In4GaAs4Sb (R3m)

The starting structure is that of InAs (F-43m), with 1/5 of the As replaced by Sb and 1/5 of the In replaced by Ga in one ordered arrangement.

Method
We optimised the atoms and lattice with plane-wave PBEsol in Quantum ESPRESSO, keeping the symmetry. We then ran LAK (VASP) on the result. For comparison we relaxed it with the machine-learned potential PET-OMAD-S.

Computing times, on virtual CPUs of a shared server
Method | k-points | One run
PBEsol (Quantum ESPRESSO) | 7×7×7 | 8.5 min on 8 CPUs
LAK (VASP) | 7×7×7 | not given
PET-OMAD-S | n/a | under 1 s on 1 CPU
One run is the wall time to compute the 10-atom cell from scratch, at fixed geometry with those k-points, plus any analysis of its bands, orbitals and charges, which differs between methods.

Structure
The crystal is trigonal (R3m). Its primitive cell in extended XYZ format, in Å:
10
Lattice="-4.3094 0 0 2.1547 -3.732 0 2.1547 1.244 17.5703" pbc="T T T"
Ga 0 0 2.484
As 0 0 0.03
As 2.155 -1.244 14.091
As 0 0 10.58
As 0 -2.488 7.07
In 2.155 -1.244 16.726
In 0 0 13.216
In 0 -2.488 9.706
In -2.155 -1.244 6.189
Sb -2.155 -1.244 3.368

Ga has 1 As at 2.45 and 3 Sb at 2.64 Å.

Properties
Property | Method and value
Band gap (eV) | PBEsol gives 0.00, LAK gives 0.48
Formation energy (eV/atom) | PBEsol gives −0.184, PET-OMAD-S gives −0.185
Volume per atom (Å³) | PBEsol gives 28.26, PET-OMAD-S gives 28.31
Bulk modulus (GPa) | PET-OMAD-S gives 53
Highest TO phonon at Γ (cm⁻¹) | PET-OMAD-S gives 241

It has no band gap in PBEsol.

Stability
At 0 K, PBEsol in the program VASP finds no imaginary vibration at the zone centre.